Relaxed structures from a DFT study of Sb on Ta's site in Ta3N5 (Cmcm)

They can include metastable forms and reference structures, such as a clean host or a free molecule. Learned potentials proposed many of the starting structures, and made any amorphous part.

A periodic cell (N50SbTa29, charge +1, net moment 1 μB), relaxed in DD-RSH-CAM:
80
Lattice="0 -10.2616 0 0 0 10.2984 -9.6807 -5.1308 0" pbc="T T T"
Ta -7.69 -11.608 0.61
Ta -3.859 -11.632 0.605
N -0.002 -7.024 0.637
Ta -5.815 -6.5 0.606
Ta -1.976 -6.48 0.605
N -5.784 -12.237 0.737
N -3.898 -7.106 0.734
Ta -9.68 -6.531 0.662
N -7.75 -7.101 0.775
N -1.935 -1.974 0.785
N -7.703 -9.771 1.212
N -3.88 -9.778 1.209
N -0.005 -9.771 1.248
N -5.813 -4.645 1.206
N -1.972 -4.644 1.214
Ta -0.012 -8.156 2.337
N -7.73 -12.627 2.502
Ta -3.879 -8.256 2.54
N -1.963 -7.495 2.499
Ta -5.83 -3.129 2.542
Ta -7.731 -8.27 2.556
N -9.68 -7.561 2.576
N -5.799 -7.574 2.561
Ta -1.973 -3.145 2.567
N -3.891 -2.45 2.572
N -7.778 -9.82 3.923
N -3.866 -9.794 3.92
N -5.816 -4.661 3.923
N -1.893 -4.686 3.928
N -9.679 -14.05 4.127
N -0.004 -7.331 4.329
N -5.833 -12.26 4.384
N -7.715 -7.12 4.367
N -3.858 -7.13 4.373
N -1.958 -1.988 4.373
Ta -7.716 -11.69 4.528
Ta -3.873 -11.653 4.505
Ta -1.966 -6.552 4.521
Ta -5.797 -6.515 4.517
Ta -9.671 -6.863 4.655
Ta -7.657 -8.961 5.747
Ta -3.845 -8.922 5.749
Ta -5.823 -3.785 5.755
Ta -2.007 -3.827 5.777
N -9.673 -8.367 5.855
N -5.785 -8.304 5.908
N -3.886 -3.178 5.892
N -7.737 -13.416 6.001
N -1.944 -8.282 5.987
Sb -0.002 -8.957 6.101
N -3.839 -10.762 6.349
N -9.668 -5.764 6.294
N -7.703 -10.771 6.356
N -5.825 -5.628 6.352
N -1.992 -5.647 6.357
N -5.76 -12.94 7.733
Ta -3.837 -12.267 7.712
N -7.759 -7.862 7.703
N -3.901 -7.807 7.737
Ta -5.818 -7.14 7.719
N -1.91 -2.737 7.707
N -9.678 -12.915 7.795
Ta -7.641 -12.247 7.768
Ta -9.666 -7.149 7.78
Ta -2.015 -7.109 7.781
N -7.723 -10.708 9.065
N -3.851 -10.742 9.069
N -5.816 -5.61 9.067
N -1.977 -5.574 9.063
N -0.009 -0.464 9.068
N -7.725 -13.418 9.538
N -5.82 -8.273 9.53
N -1.951 -8.29 9.537
N -3.854 -3.136 9.538
Ta 0 -8.866 9.643
N -9.679 -8.248 9.578
Ta -7.742 -8.873 9.667
Ta -3.89 -8.891 9.672
Ta -5.795 -3.757 9.663
Ta -1.952 -3.733 9.681
